Relaxed structures: FePtPdNi

In FePtPdNi, every Pt atom was replaced by Mn, Co or Cu. Each began in the structure of FePtPdNi, and the atoms and the lattice relaxed within its symmetry.

FeCoPdNi (Pmm2), held on the lattice of FePtPdNi, spin-polarized, relaxed in PBE (Quantum ESPRESSO):
{"group": "Pmm2", "cell": {"a": 3.763, "b": 3.81, "c": 11.433}, "sites": [["Co", "1c", 0.5, 0, 0.4974], ["Co", "1d", 0.5, 0.5, 0.344], ["Co", "1d", 0.5, 0.5, 0.651], ["Fe", "1a", 0, 0, 0.0063], ["Fe", "1a", 0, 0, 0.3453], ["Fe", "1a", 0, 0, 0.6486], ["Ni", "1b", 0, 0.5, 0.4971], ["Ni", "1c", 0.5, 0, 0.1726], ["Ni", "1d", 0.5, 0.5, 0.0061], ["Pd", "1b", 0, 0.5, 0.1748], ["Pd", "1b", 0, 0.5, 0.8281], ["Pd", "1c", 0.5, 0, 0.8288]]}
